Relaxed structures: ScPdCu3Ni

Biaxial strain was applied to ScPdCu3Ni in the (0001) plane. Positive strain is tensile. Indices refer to the conventional cell of the ordered crystal (R3m). On the cubic axes of the simpler crystal in which Cu and Ni aren't told apart, (0001) is of the type {111}. The atoms and the rest of the lattice relaxed, so that the only stress is the imposed one.

ScPdCu3Ni (R3m), +0.5% biaxial strain in the (0001) plane, relaxed in r2SCAN (VASP):
{"group": "R3m", "cell": {"a": 4.837, "c": 11.822}, "sites": [["Cu", "9b", 0.1674, 0.3349, 0.2078], ["Ni", "3a", 0, 0, 0.3743], ["Pd", "3a", 0, 0, 0.7506], ["Sc", "3a", 0, 0, 0.0017]]}

ScPdCu3Ni (R3m), +0.5% biaxial strain in the (0001) plane, relaxed in PBEsol (VASP):
{"group": "R3m", "cell": {"a": 4.81, "c": 11.751}, "sites": [["Cu", "9b", 0.1674, 0.3348, 0.2078], ["Ni", "3a", 0, 0, 0.3744], ["Pd", "3a", 0, 0, 0.7505], ["Sc", "3a", 0, 0, 0.0016]]}

ScPdCu3Ni (R3m), +1% biaxial strain in the (0001) plane, relaxed in r2SCAN (VASP):
{"group": "R3m", "cell": {"a": 4.861, "c": 11.771}, "sites": [["Cu", "9b", 0.1675, 0.3349, 0.2078], ["Ni", "3a", 0, 0, 0.3743], ["Pd", "3a", 0, 0, 0.7507], ["Sc", "3a", 0, 0, 0.0014]]}

ScPdCu3Ni (R3m), +1% biaxial strain in the (0001) plane, relaxed in PBEsol (VASP):
{"group": "R3m", "cell": {"a": 4.833, "c": 11.702}, "sites": [["Cu", "9b", 0.1674, 0.3348, 0.2079], ["Ni", "3a", 0, 0, 0.3744], ["Pd", "3a", 0, 0, 0.7505], ["Sc", "3a", 0, 0, 0.0014]]}

ScPdCu3Ni (R3m), +1.5% biaxial strain in the (0001) plane, relaxed in r2SCAN (VASP):
{"group": "R3m", "cell": {"a": 4.885, "c": 11.721}, "sites": [["Cu", "9b", 0.1675, 0.335, 0.2079], ["Ni", "3a", 0, 0, 0.3744], ["Pd", "3a", 0, 0, 0.7508], ["Sc", "3a", 0, 0, 0.0012]]}

ScPdCu3Ni (R3m), +1.5% biaxial strain in the (0001) plane, relaxed in PBEsol (VASP):
{"group": "R3m", "cell": {"a": 4.857, "c": 11.653}, "sites": [["Cu", "9b", 0.1674, 0.3349, 0.2079], ["Ni", "3a", 0, 0, 0.3745], ["Pd", "3a", 0, 0, 0.7506], ["Sc", "3a", 0, 0, 0.0012]]}

ScPdCu3Ni (R3m), +1.5% biaxial strain in the (0001) plane, other dimensions held, relaxed in r2SCAN (VASP):
{"group": "R3m", "cell": {"a": 4.885, "c": 11.873}, "sites": [["Cu", "9b", 0.1675, 0.3349, 0.2078], ["Ni", "3a", 0, 0, 0.3743], ["Pd", "3a", 0, 0, 0.7507], ["Sc", "3a", 0, 0, 0.0016]]}

ScPdCu3Ni (R3m), +1.5% biaxial strain in the (0001) plane, other dimensions held, relaxed in PBEsol (VASP):
{"group": "R3m", "cell": {"a": 4.857, "c": 11.8}, "sites": [["Cu", "9b", 0.1674, 0.3348, 0.2078], ["Ni", "3a", 0, 0, 0.3744], ["Pd", "3a", 0, 0, 0.7505], ["Sc", "3a", 0, 0, 0.0016]]}
